Relaxed structures: In4GaAs3Sb2

Biaxial strain was applied to In4GaAs3Sb2 in the (010) plane. Positive strain is tensile. Indices refer to the conventional cell of the ordered crystal (Cm). The atoms and the rest of the lattice relaxed, so that the only stress is the imposed one.

In4GaAs3Sb2 (Cm), -1.6% biaxial strain in the (010) plane, relaxed in PBEsol (VASP):
{"group": "Cm", "cell": {"a": 14.265, "b": 4.423, "c": 10.506, "beta": 119.53}, "sites": [["As", "2a", 0.0105, 0, 0.025], ["As", "2a", 0.0967, 0.5, 0.3872], ["As", "2a", 0.2038, 0, 0.7935], ["Ga", "2a", 0.0906, 0.5, 0.151], ["In", "2a", 0.015, 0, 0.7785], ["In", "2a", 0.1885, 0, 0.5347], ["In", "2a", 0.3025, 0.5, 0.9331], ["In", "2a", 0.4006, 0, 0.3464], ["Sb", "2a", 0.2861, 0.5, 0.1871], ["Sb", "2a", 0.4057, 0, 0.6135]]}

In4GaAs3Sb2 (Cm), -0.8% biaxial strain in the (010) plane, relaxed in PBEsol (VASP):
{"group": "Cm", "cell": {"a": 14.381, "b": 4.395, "c": 10.592, "beta": 119.53}, "sites": [["As", "2a", 0.2968, 0.5, 0.207], ["As", "2a", 0.4037, 0, 0.6134], ["As", "2a", 0.4903, 0.5, 0.9765], ["Ga", "2a", 0.4089, 0, 0.8485], ["In", "2a", 0.0985, 0.5, 0.6528], ["In", "2a", 0.1972, 0, 0.0656], ["In", "2a", 0.3108, 0.5, 0.4641], ["In", "2a", 0.4847, 0.5, 0.2213], ["Sb", "2a", 0.0949, 0.5, 0.3877], ["Sb", "2a", 0.2141, 0, 0.8131]]}

In4GaAs3Sb2 (Cm), +0.8% biaxial strain in the (010) plane, relaxed in PBEsol (VASP):
{"group": "Cm", "cell": {"a": 14.613, "b": 4.346, "c": 10.762, "beta": 119.53}, "sites": [["As", "2a", 0.0084, 0, 0.021], ["As", "2a", 0.0957, 0.5, 0.3854], ["As", "2a", 0.2022, 0, 0.7922], ["Ga", "2a", 0.0917, 0.5, 0.1523], ["In", "2a", 0.0157, 0, 0.7787], ["In", "2a", 0.1905, 0, 0.5379], ["In", "2a", 0.3033, 0.5, 0.9367], ["In", "2a", 0.4029, 0, 0.3487], ["Sb", "2a", 0.2854, 0.5, 0.1868], ["Sb", "2a", 0.4041, 0, 0.6103]]}

In4GaAs3Sb2 (Cm), +1.6% biaxial strain in the (010) plane, relaxed in PBEsol (VASP):
{"group": "Cm", "cell": {"a": 14.729, "b": 4.324, "c": 10.848, "beta": 119.53}, "sites": [["As", "2a", 0.2982, 0.5, 0.2081], ["As", "2a", 0.4046, 0, 0.6151], ["As", "2a", 0.4921, 0.5, 0.9801], ["Ga", "2a", 0.408, 0, 0.8475], ["In", "2a", 0.0965, 0.5, 0.6506], ["In", "2a", 0.1965, 0, 0.0622], ["In", "2a", 0.309, 0.5, 0.4613], ["In", "2a", 0.4841, 0.5, 0.2213], ["Sb", "2a", 0.0963, 0.5, 0.3906], ["Sb", "2a", 0.2147, 0, 0.8133]]}

In4GaAs3Sb2 (Cm), +1.6% biaxial strain in the (010) plane, other dimensions held, relaxed in PBEsol (VASP):
{"group": "Cm", "cell": {"a": 14.729, "b": 4.369, "c": 10.848, "beta": 119.53}, "sites": [["As", "2a", 0.0081, 0, 0.0202], ["As", "2a", 0.0957, 0.5, 0.3855], ["As", "2a", 0.2021, 0, 0.7924], ["Ga", "2a", 0.0919, 0.5, 0.1524], ["In", "2a", 0.0155, 0, 0.7781], ["In", "2a", 0.1906, 0, 0.5383], ["In", "2a", 0.3033, 0.5, 0.9372], ["In", "2a", 0.4031, 0, 0.3488], ["Sb", "2a", 0.2857, 0.5, 0.1872], ["Sb", "2a", 0.404, 0, 0.6099]]}
